Trigonal In4PAs2Sb from first principles

In4PAs2Sb was modelled from Ga4PAs2Sb (P3m1; itself made from GaAs by substitution) by replacing Ga by In.

We optimised the atoms and lattice with plane-wave PBEsol in VASP, keeping the symmetry. For comparison we relaxed it with the machine-learned potential PET-MAD-S 1.6.

Computing times, on virtual CPUs of a shared server
Method | k-points | One run
PBEsol (VASP) | 7×7×2 | not given
r2SCAN (VASP) | 7×7×2 | not given
HSE06 (PySCF) | 4×4×1 | 3.1 h on 1 CPU
PET-MAD-S 1.6 | n/a | under 1 s on 1 CPU
One run is the wall time to compute the 8-atom cell from scratch, at fixed geometry with those k-points, plus any analysis of its bands, orbitals and charges, which differs between methods.

The formation energy's elemental references include orthorhombic P. The hardness isn't simulated, but is estimated as 0.151 times the shear modulus, by Teter's empirical rule. In tests on known covalent crystals, that was typically within 20% of the measured hardness, and at times 50% off. It leaves out the hardening of real samples by alloying, dopants and other defects.

data_In4PAs2Sb
_symmetry_space_group_name_H-M 'P3m1'
_symmetry_Int_Tables_number 156
_cell_length_a 4.337
_cell_length_b 4.337
_cell_length_c 14.262
_cell_angle_alpha 90
_cell_angle_beta 90
_cell_angle_gamma 120
loop_
_atom_site_label
_atom_site_fract_x
_atom_site_fract_y
_atom_site_fract_z
P1 0.3333 0.6667 0.1887
In1 0.3333 0.6667 0.4864
In2 0.6667 0.3333 0.2403
In3 0.3333 0.6667 0.009
In4 0.6667 0.3333 0.7643
As1 0.6667 0.3333 0.4266
As2 0.6667 0.3333 0.9484
Sb1 0.3333 0.6667 0.6845

Formation energy (eV/atom): PBEsol gives −0.130, PET-MAD-S 1.6 gives −0.309
Volume per atom (Å³): PBEsol gives 29.04, PET-MAD-S 1.6 gives 29.22
Bulk modulus (GPa): PBEsol gives 53, PET-MAD-S 1.6 gives 55
Vickers hardness estimate (GPa): PBEsol gives 3.6, PET-MAD-S 1.6 gives 3.8

It has no band gap in PBEsol.

At 0 K, PBEsol finds no imaginary vibration at the zone centre.